Cu2P2S7 (C2/m)

Cu2P2S7 was derived from Cu2P2O7 (C2/m) by replacing O by S.

PBEsol: plane-wave DFT (Quantum ESPRESSO), gave the structure
MACE-MPA-0: machine-learned potential, relaxed for itself

Computing times, on virtual CPUs of a shared server
Method | k-points | One run
PBEsol (Quantum ESPRESSO) | 5×5×5 | 4.1 min on 8 CPUs
MACE-MPA-0 | n/a | under 1 s on 1 CPU
One run is the wall time to compute the 11-atom cell from scratch, at fixed geometry with those k-points, plus any analysis of its bands, orbitals and charges, which differs between methods.

A machine-learned potential finds that this structure, once disturbed, distorts and gains at least 58 meV per atom. The density of states is a broadened average over interpolated bands, and can be 20% or more from the value at the Fermi level itself. The formation energy's elemental references include orthorhombic P and the S8 molecule.

The crystal is monoclinic (C2/m). Its primitive cell in JSON:
{"lattice_angstrom": [[4.4745, -4.76, -0.2604], [4.4745, 4.76, -0.2604], [-2.257, 0.0, 5.2675]], "species": ["S", "S", "S", "S", "S", "S", "S", "P", "P", "Cu", "Cu"], "fractional": [[0.0, 0.0, 0.0], [0.0456, 0.4007, 0.7089], [0.5993, 0.9544, 0.2911], [0.9544, 0.5993, 0.2911], [0.4007, 0.0456, 0.7089], [0.431, 0.431, 0.2229], [0.569, 0.569, 0.7771], [0.1999, 0.1999, 0.8874], [0.8001, 0.8001, 0.1126], [0.6862, 0.3138, 0.5], [0.3138, 0.6862, 0.5]]}

Property | Method and value
Formation energy (eV/atom) | PBEsol gives −0.011, MACE-MPA-0 gives −0.018
Volume per atom (Å³) | PBEsol gives 19.89, MACE-MPA-0 gives 21.51
Bulk modulus (GPa) | MACE-MPA-0 gives 29
Density of states within 0.4 eV of E_F (states/eV per atom) | PBEsol gives 0.50

It has no band gap in PBEsol, and the states at the Fermi level are mainly S p and Cu d.

At 0 K, MACE-MPA-0 finds it unstable, with imaginary vibration at the zone centre (down to 116i cm⁻¹).